Relaxed structures: Sc3Ni7P4

In Sc3Ni7P4, one Ni atom in 14 (site 2 of 4) was replaced by Mn, Cu or Pt. All runs used one cell of 28 atoms, in which the atoms and the lattice relaxed.

Sc3Ni7P4 (started in C2/m), relaxed in HSE06:
{"group": "P-1", "cell": {"a": 3.642, "b": 7.21, "c": 7.439, "alpha": 71.49, "beta": 75.84, "gamma": 75.39}, "sites": [["Ni", "1g", 0, 0.5, 0.5], ["Ni", "2i", 0.1666, 0.0891, 0.5774], ["Ni", "2i", 0.3075, 0.3595, 0.0257], ["Ni", "2i", 0.4904, 0.7332, 0.2865], ["P", "2i", 0.108, 0.6056, 0.1785], ["P", "2i", 0.3389, 0.0612, 0.2611], ["Sc", "1a", 0, 0, 0], ["Sc", "2i", 0.3213, 0.6833, 0.6742]]}

Mn substituting for Ni (site 2 of 4) in Sc3Ni7P4 (C2/m), 1 in 14, spin-polarized, relaxed in r2SCAN:
28
Lattice="-6.9542 1.8335 0.0364 -0.0004 7.3324 0.0005 -1.9623 -1.8335 -6.9921" pbc="T T T"
Ni -6.386 1.849 -6.81
Ni -6.376 5.486 -6.807
P -4.368 1.835 -5.757
P -4.321 5.496 -5.728
P -7.949 1.86 -5.152
P -7.945 5.473 -5.152
Ni -3.254 0.036 -4.956
Ni -3.246 3.628 -4.954
Sc -6.045 -0.001 -4.722
Sc -6.041 3.668 -4.684
Ni -1.762 1.832 -4.008
Mn -1.89 5.499 -4.043
Ni -4.464 1.831 -3.475
Ni -4.443 5.502 -3.463
Ni -7.164 1.824 -2.943
Ni -7.167 5.508 -2.941
Sc -2.865 0.042 -2.2
Sc -2.866 3.623 -2.197
Ni -5.647 3.671 -1.999
Ni -5.659 7.329 -2.005
P -0.922 1.833 -1.84
P -0.954 5.499 -1.817
P -4.576 1.83 -1.206
P -4.557 5.504 -1.224
Ni -2.519 1.826 -0.147
Ni -2.533 5.508 -0.139
Sc -6.947 1.837 0.001
Sc -0.007 3.662 -0.014

Mn substituting for Ni (site 2 of 4) in Sc3Ni7P4 (C2/m), 1 in 14, spin-polarized, relaxed in PBEsol:
28
Lattice="-6.8919 1.8203 0.0224 0.0005 7.2832 0 -1.9587 -1.8209 -6.9414" pbc="T T T"
Ni -6.368 1.833 -6.757
Ni -6.353 5.45 -6.75
P -4.336 1.823 -5.716
P -4.297 5.459 -5.709
P -7.904 1.822 -5.098
P -7.898 5.46 -5.097
Ni -3.236 0.011 -4.918
Ni -3.227 3.628 -4.926
Sc -6.001 -0.002 -4.694
Sc -5.996 3.642 -4.674
Ni -1.749 1.822 -3.995
Mn -1.825 5.462 -4.001
Ni -4.429 1.819 -3.456
Ni -4.39 5.464 -3.454
Ni -7.09 1.81 -2.936
Ni -7.087 5.472 -2.938
Sc -2.842 0.029 -2.2
Sc -2.844 3.614 -2.204
Ni -5.608 3.644 -1.999
Ni -5.615 7.282 -1.99
P -0.936 1.823 -1.826
P -0.96 5.46 -1.849
P -4.533 1.82 -1.197
P -4.525 5.464 -1.214
Ni -2.492 5.463 -0.162
Ni -2.5 1.819 -0.144
Sc -6.895 1.828 -0.01
Sc -0.008 3.634 -0.011

Mn substituting for Ni (site 2 of 4) in Sc3Ni7P4 (C2/m), 1 in 14, spin-polarized, relaxed in HSE06 (doubtful):
28
Lattice="-6.9774 1.844 0.0448 -0.0016 7.37 -0.0011 -1.9597 -1.8411 -6.9947" pbc="T T T"
Ni -6.385 1.857 -6.815
Ni -6.388 5.521 -6.815
P -4.373 1.848 -5.737
P -4.334 5.526 -5.719
P -7.947 1.873 -5.163
P -7.945 5.5 -5.161
Ni -3.246 0.041 -4.982
Ni -3.234 3.65 -4.971
Sc -6.051 0 -4.747
Sc -6.051 3.685 -4.708
Ni -1.755 1.843 -3.989
Mn -1.924 5.535 -4.049
Ni -4.469 1.844 -3.476
Ni -4.452 5.524 -3.461
Ni -7.215 1.842 -2.947
Ni -7.186 5.52 -2.938
Sc -2.874 0.05 -2.155
Sc -2.866 3.638 -2.15
Ni -5.686 3.699 -1.966
Ni -5.703 7.365 -1.994
P -0.926 1.838 -1.831
P -0.965 5.526 -1.787
P -4.59 1.843 -1.227
P -4.57 5.533 -1.238
Ni -2.516 1.84 -0.149
Ni -2.552 5.535 -0.124
Sc -6.967 1.841 -0.007
Sc -0.007 3.689 -0.011

Cu substituting for Ni (site 2 of 4) in Sc3Ni7P4 (C2/m), 1 in 14, relaxed in r2SCAN:
28
Lattice="-6.9565 1.8314 0.0017 -0.0012 7.3212 -0.0006 -1.9974 -1.8294 -6.9726" pbc="T T T"
Ni -6.412 1.836 -6.811
Ni -6.412 5.489 -6.815
P -4.401 1.831 -5.752
P -4.386 5.493 -5.739
P -7.995 1.849 -5.154
P -7.995 5.476 -5.154
Ni -3.295 0.032 -4.963
Ni -3.293 3.631 -4.959
Sc -6.088 3.665 -4.696
Sc -6.096 7.32 -4.711
Ni -1.787 1.831 -3.997
Cu -1.881 5.492 -4.03
Ni -4.48 1.832 -3.486
Ni -4.475 5.492 -3.484
Ni -7.165 1.838 -2.953
Ni -7.162 5.484 -2.946
Sc -2.861 0.02 -2.251
Sc -2.859 3.641 -2.246
Ni -5.651 3.665 -2.011
Ni -5.66 7.318 -2.027
P -0.93 1.828 -1.83
P -0.94 5.493 -1.806
P -4.573 1.829 -1.23
P -4.557 5.494 -1.24
Ni -2.527 1.826 -0.175
Ni -2.543 5.496 -0.16
Sc -6.95 1.829 0.002
Sc -6.957 5.494 -0.003

Cu substituting for Ni (site 2 of 4) in Sc3Ni7P4 (C2/m), 1 in 14, relaxed in PBEsol:
28
Lattice="-6.9119 1.8212 -0.0011 -0.001 7.2807 -0.0005 -1.9875 -1.8194 -6.9378" pbc="T T T"
Sc -8.893 0 -6.937
Ni -6.381 1.826 -6.78
Ni -6.38 5.459 -6.783
P -4.374 1.821 -5.727
P -4.36 5.463 -5.714
P -7.943 1.84 -5.13
P -7.943 5.444 -5.13
Ni -3.276 0.029 -4.939
Ni -3.273 3.614 -4.935
Sc -6.051 3.644 -4.683
Sc -6.059 7.28 -4.697
Ni -1.785 1.821 -3.976
Cu -1.867 5.462 -4.004
Ni -4.452 1.821 -3.47
Ni -4.45 5.461 -3.469
Ni -7.112 1.826 -2.944
Ni -7.111 5.456 -2.939
Sc -2.843 0.018 -2.233
Sc -2.841 3.623 -2.229
Ni -5.617 3.643 -2.005
Ni -5.624 7.279 -2.018
P -0.929 1.818 -1.822
P -0.938 5.462 -1.796
P -4.545 1.819 -1.222
P -4.53 5.463 -1.232
Ni -2.507 1.816 -0.172
Ni -2.521 5.466 -0.159
Sc -6.912 5.463 -0.006

Cu substituting for Ni (site 2 of 4) in Sc3Ni7P4 (C2/m), 1 in 14, relaxed in HSE06:
28
Lattice="-6.9777 1.8291 0.0251 -0.0015 7.3109 -0.0001 -1.98 -1.8272 -6.9506" pbc="T T T"
Ni -6.387 1.835 -6.771
Ni -6.395 5.48 -6.774
P -4.391 1.83 -5.708
P -4.373 5.484 -5.695
P -7.993 1.846 -5.131
P -7.997 5.469 -5.133
Ni -3.275 0.035 -4.959
Ni -3.272 3.624 -4.951
Sc -6.1 3.661 -4.664
Sc -6.103 7.308 -4.681
Ni -1.773 1.829 -3.988
Cu -1.864 5.484 -4.02
Ni -4.484 1.83 -3.464
Ni -4.473 5.483 -3.461
Ni -7.198 1.837 -2.917
Ni -7.194 5.476 -2.907
Sc -2.858 0.028 -2.231
Sc -2.853 3.627 -2.22
Ni -5.669 3.665 -1.972
Ni -5.68 7.302 -1.99
P -0.923 1.824 -1.808
P -0.943 5.486 -1.784
P -4.595 1.826 -1.229
P -4.566 5.486 -1.239
Ni -2.549 1.822 -0.171
Ni -2.569 5.49 -0.153
Sc -6.97 1.828 0.019
Sc -6.98 5.486 0.017

Pt substituting for Ni (site 2 of 4) in Sc3Ni7P4 (C2/m), 1 in 14, relaxed in r2SCAN:
28
Lattice="-6.975 1.8392 0.0098 -0.0012 7.3522 -0.0012 -1.9945 -1.8366 -7.0036" pbc="T T T"
Ni -6.424 1.843 -6.832
Ni -6.432 5.514 -6.836
P -4.397 1.838 -5.764
P -4.408 5.517 -5.779
P -7.998 1.924 -5.214
P -7.998 5.431 -5.211
Ni -3.302 0.031 -4.993
Ni -3.3 3.648 -4.996
Sc -6.072 3.676 -4.702
Sc -6.096 7.355 -4.733
Ni -1.77 1.836 -4.024
Pt -1.831 5.518 -4.021
Ni -4.485 1.831 -3.489
Ni -4.517 5.525 -3.499
Ni -7.181 1.841 -2.954
Ni -7.18 5.514 -2.962
Sc -2.874 0.022 -2.237
Sc -2.877 3.655 -2.246
Ni -5.68 3.667 -2.018
Ni -5.671 7.363 -2.022
P -0.948 1.841 -1.842
P -0.914 5.512 -1.75
P -4.583 1.841 -1.22
P -4.584 5.514 -1.238
Ni -2.543 1.838 -0.164
Ni -2.548 5.516 -0.167
Sc -0.006 0.013 -0.005
Sc -6.978 5.503 -0.01

Pt substituting for Ni (site 2 of 4) in Sc3Ni7P4 (C2/m), 1 in 14, relaxed in PBEsol:
28
Lattice="-6.9295 1.8291 0.0089 -0.0009 7.313 -0.001 -1.9824 -1.8271 -6.9663" pbc="T T T"
Ni -6.389 1.833 -6.8
Ni -6.394 5.483 -6.802
P -4.369 1.828 -5.737
P -4.374 5.487 -5.748
P -7.944 1.914 -5.184
P -7.943 5.401 -5.182
Ni -3.282 0.03 -4.964
Ni -3.279 3.629 -4.968
Sc -6.033 3.656 -4.687
Sc -6.057 7.315 -4.718
Ni -1.771 1.827 -3.998
Pt -1.824 5.487 -3.996
Ni -4.457 1.821 -3.472
Ni -4.485 5.495 -3.48
Ni -7.127 5.484 -2.95
Ni -7.128 1.831 -2.944
Sc -2.855 0.022 -2.218
Sc -2.859 3.635 -2.226
Ni -5.642 3.649 -2.009
Ni -5.633 7.322 -2.013
P -0.945 1.831 -1.831
P -0.911 5.483 -1.74
P -4.554 1.83 -1.212
P -4.555 5.484 -1.229
Ni -2.521 1.829 -0.161
Ni -2.527 5.486 -0.163
Sc -0.004 0.014 -0.007
Sc -6.934 5.473 -0.01

Pt substituting for Ni (site 2 of 4) in Sc3Ni7P4 (C2/m), 1 in 14, relaxed in HSE06:
28
Lattice="-6.9945 1.8393 0.0271 -0.0051 7.3381 -0.0026 -1.9809 -1.8306 -6.9787" pbc="T T T"
Ni -6.414 1.845 -6.786
Ni -6.426 5.509 -6.788
P -4.382 1.839 -5.716
P -4.405 5.51 -5.739
P -8.005 1.934 -5.183
P -8.003 5.415 -5.173
Ni -3.285 0.025 -4.991
Ni -3.278 3.657 -5.003
Sc -6.074 3.67 -4.666
Sc -6.106 7.348 -4.71
Ni -1.751 1.831 -4.021
Pt -1.816 5.512 -4.023
Ni -4.486 1.826 -3.466
Ni -4.514 5.522 -3.481
Ni -7.209 1.828 -2.918
Ni -7.202 5.521 -2.929
Sc -2.871 0.02 -2.218
Sc -2.879 3.653 -2.236
Ni -5.708 3.647 -1.985
Ni -5.7 7.363 -1.977
P -0.957 1.844 -1.826
P -0.922 5.498 -1.745
P -4.593 1.84 -1.215
P -4.609 5.504 -1.243
Ni -2.569 1.841 -0.162
Ni -2.571 5.502 -0.176
Sc -0.013 0.019 -0.006
Sc -6.996 5.492 0.002
